Relaxed structures: Ir3Co

In Ir3Co, one Ir atom in 27 (next to 12 Ir) was replaced by Fe, Ni or Pd. All runs used one cell of 36 atoms, in which the atoms and the lattice relaxed.

Ir3Co (P-6m2), spin-polarized, relaxed in r2SCAN:
{"group": "P-6m2", "cell": {"a": 2.699, "c": 8.594}, "sites": [["Co", "1a", 0, 0, 0], ["Ir", "1b", 0, 0, 0.5], ["Ir", "2h", "1/3", "2/3", 0.2385]]}

Fe substituting for Ir (next to 12 Ir) in Ir3Co (P-6m2), 1 in 27, spin-polarized, relaxed in r2SCAN:
{"group": "P-6m2", "cell": {"a": 8.093, "c": 8.568}, "sites": [["Co", "1a", 0, 0, 0], ["Co", "1c", "1/3", "2/3", 0], ["Co", "1e", "2/3", "1/3", 0], ["Co", "6l", 0.3349, 0.0026, 0], ["Fe", "1b", 0, 0, 0.5], ["Ir", "1d", "1/3", "2/3", 0.5], ["Ir", "1f", "2/3", "1/3", 0.5], ["Ir", "6m", 0.3313, 0.0007, 0.5], ["Ir", "6n", 0.1105, 0.221, 0.2399], ["Ir", "6n", 0.1119, 0.5559, 0.2395], ["Ir", "6n", 0.4434, 0.2217, 0.2396]]}

Fe substituting for Ir (next to 12 Ir) in Ir3Co (P-6m2), 1 in 27, spin-polarized, relaxed in PBEsol:
{"group": "P-6m2", "cell": {"a": 8.056, "c": 8.483}, "sites": [["Co", "1a", 0, 0, 0], ["Co", "1c", "1/3", "2/3", 0], ["Co", "1e", "2/3", "1/3", 0], ["Co", "6l", 0.3333, 0.0004, 0], ["Fe", "1b", 0, 0, 0.5], ["Ir", "1d", "1/3", "2/3", 0.5], ["Ir", "1f", "2/3", "1/3", 0.5], ["Ir", "6m", 0.3305, 0.0006, 0.5], ["Ir", "6n", 0.1103, 0.2205, 0.2401], ["Ir", "6n", 0.1111, 0.5555, 0.2392], ["Ir", "6n", 0.4439, 0.2219, 0.2389]]}

Ni substituting for Ir (next to 12 Ir) in Ir3Co (P-6m2), 1 in 27, spin-polarized, relaxed in r2SCAN:
{"group": "P-6m2", "cell": {"a": 8.08, "c": 8.572}, "sites": [["Co", "1a", 0, 0, 0], ["Co", "1c", "1/3", "2/3", 0], ["Co", "1e", "2/3", "1/3", 0], ["Co", "6l", 0.0008, 0.3335, 0], ["Ir", "1d", "1/3", "2/3", 0.5], ["Ir", "1f", "2/3", "1/3", 0.5], ["Ir", "6m", 0.3323, 0.0008, 0.5], ["Ir", "6n", 0.1095, 0.219, 0.2398], ["Ir", "6n", 0.112, 0.556, 0.2392], ["Ir", "6n", 0.4433, 0.2216, 0.2391], ["Ni", "1b", 0, 0, 0.5]]}

Ni substituting for Ir (next to 12 Ir) in Ir3Co (P-6m2), 1 in 27, spin-polarized, relaxed in PBEsol:
{"group": "P-6m2", "cell": {"a": 8.049, "c": 8.487}, "sites": [["Co", "1a", 0, 0, 0], ["Co", "1c", "1/3", "2/3", 0], ["Co", "1e", "2/3", "1/3", 0], ["Co", "6l", 0.0004, 0.3332, 0], ["Ir", "1d", "1/3", "2/3", 0.5], ["Ir", "1f", "2/3", "1/3", 0.5], ["Ir", "6m", 0.3321, 0.0006, 0.5], ["Ir", "6n", 0.1098, 0.2196, 0.2394], ["Ir", "6n", 0.1113, 0.5557, 0.2387], ["Ir", "6n", 0.4433, 0.2217, 0.2387], ["Ni", "1b", 0, 0, 0.5]]}

Pd substituting for Ir (next to 12 Ir) in Ir3Co (P-6m2), 1 in 27, spin-polarized, relaxed in r2SCAN:
{"group": "P-6m2", "cell": {"a": 8.095, "c": 8.606}, "sites": [["Co", "1a", 0, 0, 0], ["Co", "1c", "1/3", "2/3", 0], ["Co", "1e", "2/3", "1/3", 0], ["Co", "6l", 0.3351, 0.0009, 0], ["Ir", "1d", "1/3", "2/3", 0.5], ["Ir", "1f", "2/3", "1/3", 0.5], ["Ir", "6m", 0.3358, 0.0001, 0.5], ["Ir", "6n", 0.1108, 0.2216, 0.2355], ["Ir", "6n", 0.1116, 0.5558, 0.2385], ["Ir", "6n", 0.443, 0.2215, 0.2396], ["Pd", "1b", 0, 0, 0.5]]}

Pd substituting for Ir (next to 12 Ir) in Ir3Co (P-6m2), 1 in 27, spin-polarized, relaxed in PBEsol:
{"group": "P-6m2", "cell": {"a": 8.064, "c": 8.52}, "sites": [["Co", "1a", 0, 0, 0], ["Co", "1c", "1/3", "2/3", 0], ["Co", "1e", "2/3", "1/3", 0], ["Co", "6l", 0.3352, 0.0012, 0], ["Ir", "1d", "1/3", "2/3", 0.5], ["Ir", "1f", "2/3", "1/3", 0.5], ["Ir", "6m", 0, 0.3351, 0.5], ["Ir", "6n", 0.1111, 0.2222, 0.2354], ["Ir", "6n", 0.1112, 0.5556, 0.2381], ["Ir", "6n", 0.4432, 0.2216, 0.2391], ["Pd", "1b", 0, 0, 0.5]]}
